Relaxed structures: Ge2Si3

One point defect at a time was put into Ge2Si3: Si vacancy (next to 1 Ge and 3 Si); Ge vacancy (next to 4 Ge); Si-on-Ge antisite (next to 4 Ge). The perfect cell has 30 atoms. Its lattice was held, and the atoms relaxed.

Ge2Si3 (Cm), relaxed in PBEsol (VASP):
{"group": "Cm", "cell": {"a": 6.759, "b": 19.515, "c": 3.91, "beta": 125.35}, "sites": [["Ge", "2a", 0.0079, 0.5, 0.5077], ["Ge", "2a", 0.2466, 0, 0.7466], ["Ge", "4b", 0.4971, 0.3964, 0.4972], ["Si", "4b", 0.2464, 0.3974, 0.7465], ["Si", "4b", 0.2558, 0.2027, 0.7557], ["Si", "4b", 0.4985, 0.2008, 0.4984]]}

A neutral Si vacancy (next to 1 Ge and 3 Si) in Ge2Si3 (Cm), 30-atom cell, relaxed in PBEsol (VASP):
29
Lattice="-3.91 0 -5.513 -7.8199 0 5.513 1.955 9.7575 2.7565" pbc="T T T"
Ge -5.705 0.136 -4.146
Ge -3.572 0.131 -2.813
Si -3.889 4.034 -2.73
Si -7.845 2.098 -1.383
Si -3.868 2.082 -1.403
Si -3.9 5.94 -1.306
Ge -9.796 1.778 0.04
Ge -5.869 2.111 -0.033
Ge -1.928 2.166 -0.002
Si -5.888 5.987 0.007
Si -1.961 5.993 0.045
Ge -5.987 0.138 1.411
Si -9.786 3.932 1.368
Si -5.866 4.074 1.391
Si -5.896 7.936 1.374
Si -1.923 7.945 1.365
Si -1.94 4.082 1.451
Ge -8.221 0.125 2.64
Si -7.822 4.05 2.731
Ge -3.925 7.917 2.733
Ge -3.867 0.137 2.762
Si -3.932 4.042 2.764
Ge 0.025 7.86 2.759
Ge -7.842 8.337 2.802
Si -7.832 2.078 4.081
Ge -7.828 6.103 4.116
Si -3.911 5.95 4.155
Si -5.841 5.944 5.531
Si -5.874 7.942 6.849

A neutral Ge vacancy (next to 4 Ge) in Ge2Si3 (Cm), 30-atom cell, relaxed in PBEsol (VASP):
29
Lattice="-3.91 0 -5.513 -7.8199 0 5.513 1.955 9.7575 2.7565" pbc="T T T"
Ge -5.723 0 -4.141
Ge -3.577 0 -2.831
Ge -7.787 0 -2.734
Si -3.893 3.904 -2.735
Si -3.872 1.95 -1.41
Si -7.85 1.967 -1.372
Si -3.897 5.808 -1.313
Ge -5.869 1.982 -0.03
Ge -1.936 2.027 -0.003
Si -5.885 5.85 0.008
Si -1.938 5.853 0.021
Ge -9.796 1.677 0.069
Si -1.917 7.808 1.347
Ge -5.975 0 1.404
Si -9.784 3.827 1.376
Si -5.869 3.942 1.401
Si -1.942 3.949 1.443
Si -5.895 7.791 1.385
Ge -8.191 0 2.645
Ge -3.914 7.776 2.727
Si -7.824 3.942 2.754
Si -3.93 3.908 2.765
Ge 0.019 7.731 2.753
Ge -7.841 8.081 2.825
Si -7.829 1.953 4.094
Si -7.829 5.931 4.133
Si -3.914 5.815 4.158
Si -5.869 5.816 5.511
Si -5.874 7.805 6.85

A neutral Si-on-Ge antisite (next to 4 Ge) in Ge2Si3 (Cm), 30-atom cell, relaxed in PBEsol (VASP):
30
Lattice="-3.91 0 -5.513 -7.8199 0 5.513 1.955 9.7575 2.7565" pbc="T T T"
Si -3.91 3.92 -2.763
Ge -7.818 0 -2.714
Ge -3.879 0 -2.737
Si -7.826 1.997 -1.391
Si -3.906 1.997 -1.406
Si -3.912 5.806 -1.342
Ge -9.779 1.985 0.004
Ge -5.862 2.017 -0.022
Ge -1.956 2.022 -0.017
Si -5.868 5.843 -0.003
Si -1.955 5.838 -0.006
Si -9.776 0 1.361
Ge -5.87 0 1.361
Ge -1.949 0 1.358
Si -9.774 3.944 1.41
Si -5.864 3.952 1.407
Si -1.957 3.952 1.414
Si -5.871 7.761 1.366
Si -1.951 7.76 1.351
Ge -3.907 7.74 2.735
Ge -0.001 7.735 2.739
Ge -7.852 0 2.776
Si -7.816 3.92 2.752
Si -3.913 3.914 2.754
Ge -7.824 7.772 2.76
Si -7.82 1.995 4.115
Si -7.819 5.814 4.166
Si -3.909 5.806 4.164
Si -5.861 5.838 5.508
Si -5.865 7.762 6.871
